Computed properties of InGa5As6 (R3)

InGa5As6 was derived from InGa5P6 (R3; itself made from GaP by substitution) by replacing P by As.

PBEsol: plane-wave DFT (VASP), gave the structure
HSE06@PBE: hybrid DFT (GPAW), at the PBEsol geometry
SevenNet-0: machine-learned potential, relaxed for itself
r2SCAN: meta-GGA DFT (GPAW), at the PBEsol geometry

Computing times, on virtual CPUs of a shared server
Method | k-points | One run
PBEsol (VASP) | 4×4×4 | not given
r2SCAN (GPAW) | 4×4×4 | 14 min on 4 CPUs
HSE06@PBE (GPAW) | 3×3×3 | 98 s on 2 CPUs
SevenNet-0 | n/a | under 1 s on 1 CPU
One run is the wall time to compute the 12-atom cell from scratch, at fixed geometry with those k-points, plus any analysis of its bands, orbitals and charges, which differs between methods.

Property | Method and value
Band gap (eV) | PBEsol gives 0.17, HSE06@PBE gives 0.93, r2SCAN gives 0.73
Formation energy (eV/atom) | PBEsol gives −0.276, SevenNet-0 gives −0.319
Volume per atom (Å³) | PBEsol gives 23.54, SevenNet-0 gives 24.71
Bulk modulus (GPa) | SevenNet-0 gives 54

The PBEsol gap is so narrow that the bands may be crossed or inverted.

A sample of this composition has been made, with a cell that fits F-43m (Clavel et al., 2015).

At 0 K, SevenNet-0 finds no imaginary vibration at the zone centre.

The crystal is trigonal (R3). Its primitive cell in fractional coordinates:
a, b, c = 7.788, 7.788, 7.788 Å; α, β, γ = 53.4°, 53.4°, 53.4°
As 0.7262 0.0242 0.3802
As 0.878 0.878 0.878
As 0.0242 0.3802 0.7262
As 0.2034 0.2034 0.2034
As 0.3802 0.7262 0.0242
As 0.5398 0.5398 0.5398
Ga 0.8341 0.1619 0.5041
Ga 0.002 0.002 0.002
Ga 0.1619 0.5041 0.8341
Ga 0.5041 0.8341 0.1619
Ga 0.6641 0.6641 0.6641
In 0.3339 0.3339 0.3339

In has 4 As at 2.60 to 2.61 Å; Ga has 4 As at 2.44 to 2.48 Å.